Relaxed structures: AuSnSb

In AuSnSb, every Sn atom was replaced by Cu, Pd or Pb. Each began in the structure of AuSnSb, and the atoms and the lattice relaxed within its symmetry.

AuSnSb (F-43m), relaxed in MS-B86bl (VASP):
{"group": "F-43m", "cell": {"a": 6.744}, "sites": [["Au", "4a", 0, 0, 0], ["Sb", "4d", 0.25, 0.25, 0.75], ["Sn", "4c", 0.25, 0.25, 0.25]]}

AuSnSb (F-43m), relaxed in rSCAN (GPAW):
{"group": "F-43m", "cell": {"a": 6.802}, "sites": [["Au", "4a", 0, 0, 0], ["Sb", "4d", 0.25, 0.25, 0.75], ["Sn", "4c", 0.25, 0.25, 0.25]]}

AuCuSb (F-43m), unstable to distortion according to a learned potential, relaxed in MS-B86bl (VASP):
{"group": "F-43m", "cell": {"a": 6.232}, "sites": [["Au", "4a", 0, 0, 0], ["Cu", "4c", 0.25, 0.25, 0.25], ["Sb", "4d", 0.25, 0.25, 0.75]]}

AuCuSb (F-43m), unstable to distortion according to a learned potential, relaxed in rSCAN (GPAW):
{"group": "F-43m", "cell": {"a": 6.275}, "sites": [["Au", "4a", 0, 0, 0], ["Cu", "4c", 0.25, 0.25, 0.25], ["Sb", "4d", 0.25, 0.25, 0.75]]}

AuCuSb (F-43m), unstable to distortion according to a learned potential, relaxed in LDA (SIESTA):
{"group": "F-43m", "cell": {"a": 6.202}, "sites": [["Au", "4a", 0, 0, 0], ["Cu", "4c", 0.25, 0.25, 0.25], ["Sb", "4d", 0.25, 0.25, 0.75]]}

AuPdSb (F-43m), unstable to distortion according to a learned potential, relaxed in PBEsol (VASP):
{"group": "F-43m", "cell": {"a": 6.3}, "sites": [["Au", "4a", 0, 0, 0], ["Pd", "4c", 0.25, 0.25, 0.25], ["Sb", "4d", 0.25, 0.25, 0.75]]}

AuPdSb (F-43m), unstable to distortion according to a learned potential, relaxed in MS-B86bl (VASP):
{"group": "F-43m", "cell": {"a": 6.318}, "sites": [["Au", "4a", 0, 0, 0], ["Pd", "4c", 0.25, 0.25, 0.25], ["Sb", "4d", 0.25, 0.25, 0.75]]}

AuPdSb (F-43m), unstable to distortion according to a learned potential, relaxed in rSCAN (GPAW):
{"group": "F-43m", "cell": {"a": 6.368}, "sites": [["Au", "4a", 0, 0, 0], ["Pd", "4c", 0.25, 0.25, 0.25], ["Sb", "4d", 0.25, 0.25, 0.75]]}

AuPdSb (F-43m), unstable to distortion according to a learned potential, relaxed in HSE06 (our DFT code):
{"group": "F-43m", "cell": {"a": 6.334}, "sites": [["Au", "4a", 0, 0, 0], ["Pd", "4c", 0.25, 0.25, 0.25], ["Sb", "4d", 0.25, 0.25, 0.75]]}

AuPdSb (F-43m), unstable to distortion according to a learned potential, relaxed in LDA (SIESTA):
{"group": "F-43m", "cell": {"a": 6.277}, "sites": [["Au", "4a", 0, 0, 0], ["Pd", "4c", 0.25, 0.25, 0.25], ["Sb", "4d", 0.25, 0.25, 0.75]]}

AuPbSb (F-43m), relaxed in MS-B86bl (VASP):
{"group": "F-43m", "cell": {"a": 6.859}, "sites": [["Au", "4a", 0, 0, 0], ["Pb", "4c", 0.25, 0.25, 0.25], ["Sb", "4d", 0.25, 0.25, 0.75]]}

AuPbSb (F-43m), relaxed in rSCAN (GPAW):
{"group": "F-43m", "cell": {"a": 6.918}, "sites": [["Au", "4a", 0, 0, 0], ["Pb", "4c", 0.25, 0.25, 0.25], ["Sb", "4d", 0.25, 0.25, 0.75]]}

AuCuSb (F-43m), held on the lattice of AuSnSb, relaxed in r2SCAN (our DFT code):
{"group": "F-43m", "cell": {"a": 6.789}, "sites": [["Au", "4a", 0, 0, 0], ["Cu", "4c", 0.25, 0.25, 0.25], ["Sb", "4d", 0.25, 0.25, 0.75]]}

AuCuSb (F-43m), held on the lattice of AuSnSb, relaxed in PBEsol (VASP):
{"group": "F-43m", "cell": {"a": 6.725}, "sites": [["Au", "4a", 0, 0, 0], ["Cu", "4c", 0.25, 0.25, 0.25], ["Sb", "4d", 0.25, 0.25, 0.75]]}

AuCuSb (F-43m), held on the lattice of AuSnSb, relaxed in MS-B86bl (VASP):
{"group": "F-43m", "cell": {"a": 6.744}, "sites": [["Au", "4a", 0, 0, 0], ["Cu", "4c", 0.25, 0.25, 0.25], ["Sb", "4d", 0.25, 0.25, 0.75]]}

AuCuSb (F-43m), held on the lattice of AuSnSb, relaxed in rSCAN (GPAW):
{"group": "F-43m", "cell": {"a": 6.802}, "sites": [["Au", "4a", 0, 0, 0], ["Cu", "4c", 0.25, 0.25, 0.25], ["Sb", "4d", 0.25, 0.25, 0.75]]}

AuCuSb (F-43m), held on the lattice of AuSnSb, relaxed in HSE06 (our DFT code):
{"group": "F-43m", "cell": {"a": 6.783}, "sites": [["Au", "4a", 0, 0, 0], ["Cu", "4c", 0.25, 0.25, 0.25], ["Sb", "4d", 0.25, 0.25, 0.75]]}

AuCuSb (F-43m), held on the lattice of AuSnSb, relaxed in LDA (SIESTA):
{"group": "F-43m", "cell": {"a": 6.723}, "sites": [["Au", "4a", 0, 0, 0], ["Cu", "4c", 0.25, 0.25, 0.25], ["Sb", "4d", 0.25, 0.25, 0.75]]}
